Relaxed structures: TiPt

Biaxial strain was applied to TiPt in the (001) plane. Positive strain is tensile. The atoms and the rest of the lattice relaxed, so that the only stress is the imposed one.

TiPt (Pmma), relaxed in r2SCAN+SOC (our DFT code):
{"group": "Pmma", "cell": {"a": 4.599, "b": 2.755, "c": 4.853}, "sites": [["Pt", "2f", 0.25, 0.5, 0.3126], ["Ti", "2e", 0.25, 0, 0.8015]]}

TiPt (Pmma), relaxed in SCAN+rVV10 (VASP):
{"group": "Pmma", "cell": {"a": 4.564, "b": 2.731, "c": 4.8}, "sites": [["Pt", "2f", 0.25, 0.5, 0.3136], ["Ti", "2e", 0.25, 0, 0.8027]]}

TiPt (Pmma), -2% biaxial strain in the (001) plane, relaxed in r2SCAN (our DFT code):
{"group": "Pmma", "cell": {"a": 4.51, "b": 2.706, "c": 4.929}, "sites": [["Pt", "2f", 0.25, 0.5, 0.3144], ["Ti", "2e", 0.25, 0, 0.8046]]}

TiPt (Pmma), -2% biaxial strain in the (001) plane, relaxed in PBEsol (our DFT code):
{"group": "Pmma", "cell": {"a": 4.48, "b": 2.687, "c": 4.9}, "sites": [["Pt", "2f", 0.25, 0.5, 0.3155], ["Ti", "2e", 0.25, 0, 0.8075]]}

TiPt (Pmma), -2% biaxial strain in the (001) plane, relaxed in r2SCAN+SOC (our DFT code):
{"group": "Pmma", "cell": {"a": 4.507, "b": 2.7, "c": 4.928}, "sites": [["Pt", "2f", 0.25, 0.5, 0.3148], ["Ti", "2e", 0.25, 0, 0.8048]]}

TiPt (Pmma), -2% biaxial strain in the (001) plane, relaxed in SCAN+rVV10 (VASP):
{"group": "Pmma", "cell": {"a": 4.473, "b": 2.676, "c": 4.869}, "sites": [["Pt", "2f", 0.25, 0.5, 0.315], ["Ti", "2e", 0.25, 0, 0.8033]]}

TiPt (Pmma), -2% biaxial strain in the (001) plane, relaxed in HSE06 (our DFT code):
{"group": "Pmma", "cell": {"a": 4.497, "b": 2.694, "c": 4.918}, "sites": [["Pt", "2f", 0.25, 0.5, 0.3152], ["Ti", "2e", 0.25, 0, 0.8027]]}

TiPt (Pmma), -1% biaxial strain in the (001) plane, relaxed in r2SCAN (our DFT code):
{"group": "Pmma", "cell": {"a": 4.556, "b": 2.733, "c": 4.89}, "sites": [["Pt", "2f", 0.25, 0.5, 0.3132], ["Ti", "2e", 0.25, 0, 0.803]]}

TiPt (Pmma), -1% biaxial strain in the (001) plane, relaxed in PBEsol (our DFT code):
{"group": "Pmma", "cell": {"a": 4.526, "b": 2.715, "c": 4.861}, "sites": [["Pt", "2f", 0.25, 0.5, 0.3143], ["Ti", "2e", 0.25, 0, 0.8056]]}

TiPt (Pmma), -1% biaxial strain in the (001) plane, relaxed in r2SCAN+SOC (our DFT code):
{"group": "Pmma", "cell": {"a": 4.553, "b": 2.728, "c": 4.889}, "sites": [["Pt", "2f", 0.25, 0.5, 0.3136], ["Ti", "2e", 0.25, 0, 0.8031]]}

TiPt (Pmma), -1% biaxial strain in the (001) plane, relaxed in SCAN+rVV10 (VASP):
{"group": "Pmma", "cell": {"a": 4.519, "b": 2.703, "c": 4.835}, "sites": [["Pt", "2f", 0.25, 0.5, 0.3144], ["Ti", "2e", 0.25, 0, 0.8027]]}

TiPt (Pmma), -1% biaxial strain in the (001) plane, relaxed in HSE06 (our DFT code):
{"group": "Pmma", "cell": {"a": 4.543, "b": 2.721, "c": 4.881}, "sites": [["Pt", "2f", 0.25, 0.5, 0.3141], ["Ti", "2e", 0.25, 0, 0.8011]]}

TiPt (Pmma), +1% biaxial strain in the (001) plane, relaxed in r2SCAN (our DFT code):
{"group": "Pmma", "cell": {"a": 4.648, "b": 2.788, "c": 4.817}, "sites": [["Pt", "2f", 0.25, 0.5, 0.3112], ["Ti", "2e", 0.25, 0, 0.8]]}

TiPt (Pmma), +1% biaxial strain in the (001) plane, relaxed in PBEsol (our DFT code):
{"group": "Pmma", "cell": {"a": 4.617, "b": 2.77, "c": 4.787}, "sites": [["Pt", "2f", 0.25, 0.5, 0.3118], ["Ti", "2e", 0.25, 0, 0.8023]]}

TiPt (Pmma), +1% biaxial strain in the (001) plane, relaxed in r2SCAN+SOC (our DFT code):
{"group": "Pmma", "cell": {"a": 4.645, "b": 2.783, "c": 4.817}, "sites": [["Pt", "2f", 0.25, 0.5, 0.3115], ["Ti", "2e", 0.25, 0, 0.8]]}

TiPt (Pmma), +1% biaxial strain in the (001) plane, relaxed in SCAN+rVV10 (VASP):
{"group": "Pmma", "cell": {"a": 4.61, "b": 2.758, "c": 4.765}, "sites": [["Pt", "2f", 0.25, 0.5, 0.3129], ["Ti", "2e", 0.25, 0, 0.8018]]}

TiPt (Pmma), +1% biaxial strain in the (001) plane, relaxed in HSE06 (our DFT code):
{"group": "Pmma", "cell": {"a": 4.634, "b": 2.776, "c": 4.811}, "sites": [["Pt", "2f", 0.25, 0.5, 0.3125], ["Ti", "2e", 0.25, 0, 0.7987]]}

TiPt (Pmma), +2% biaxial strain in the (001) plane, relaxed in r2SCAN (our DFT code):
{"group": "Pmma", "cell": {"a": 4.694, "b": 2.816, "c": 4.781}, "sites": [["Pt", "2f", 0.25, 0.5, 0.3102], ["Ti", "2e", 0.25, 0, 0.7986]]}

TiPt (Pmma), +2% biaxial strain in the (001) plane, relaxed in PBEsol (our DFT code):
{"group": "Pmma", "cell": {"a": 4.663, "b": 2.797, "c": 4.75}, "sites": [["Pt", "2f", 0.25, 0.5, 0.3106], ["Ti", "2e", 0.25, 0, 0.8008]]}

TiPt (Pmma), +2% biaxial strain in the (001) plane, relaxed in r2SCAN+SOC (our DFT code):
{"group": "Pmma", "cell": {"a": 4.691, "b": 2.81, "c": 4.781}, "sites": [["Pt", "2f", 0.25, 0.5, 0.3106], ["Ti", "2e", 0.25, 0, 0.7986]]}

TiPt (Pmma), +2% biaxial strain in the (001) plane, relaxed in SCAN+rVV10 (VASP):
{"group": "Pmma", "cell": {"a": 4.656, "b": 2.785, "c": 4.732}, "sites": [["Pt", "2f", 0.25, 0.5, 0.3123], ["Ti", "2e", 0.25, 0, 0.8012]]}

TiPt (Pmma), +2% biaxial strain in the (001) plane, relaxed in HSE06 (our DFT code):
{"group": "Pmma", "cell": {"a": 4.68, "b": 2.804, "c": 4.774}, "sites": [["Pt", "2f", 0.25, 0.5, 0.3118], ["Ti", "2e", 0.25, 0, 0.7977]]}

TiPt (Pmma), +2% biaxial strain in the (001) plane, other dimensions held, relaxed in r2SCAN (our DFT code):
{"group": "Pmma", "cell": {"a": 4.694, "b": 2.816, "c": 4.853}, "sites": [["Pt", "2f", 0.25, 0.5, 0.3108], ["Ti", "2e", 0.25, 0, 0.7978]]}

TiPt (Pmma), +2% biaxial strain in the (001) plane, other dimensions held, relaxed in PBEsol (our DFT code):
{"group": "Pmma", "cell": {"a": 4.663, "b": 2.797, "c": 4.824}, "sites": [["Pt", "2f", 0.25, 0.5, 0.3114], ["Ti", "2e", 0.25, 0, 0.8]]}

TiPt (Pmma), +2% biaxial strain in the (001) plane, other dimensions held, relaxed in r2SCAN+SOC (our DFT code):
{"group": "Pmma", "cell": {"a": 4.691, "b": 2.81, "c": 4.852}, "sites": [["Pt", "2f", 0.25, 0.5, 0.3111], ["Ti", "2e", 0.25, 0, 0.7977]]}

TiPt (Pmma), +2% biaxial strain in the (001) plane, other dimensions held, relaxed in SCAN+rVV10 (VASP):
{"group": "Pmma", "cell": {"a": 4.656, "b": 2.785, "c": 4.8}, "sites": [["Pt", "2f", 0.25, 0.5, 0.3128], ["Ti", "2e", 0.25, 0, 0.8007]]}

TiPt (Pmma), +2% biaxial strain in the (001) plane, other dimensions held, relaxed in HSE06 (our DFT code):
{"group": "Pmma", "cell": {"a": 4.68, "b": 2.804, "c": 4.846}, "sites": [["Pt", "2f", 0.25, 0.5, 0.3123], ["Ti", "2e", 0.25, 0, 0.7966]]}
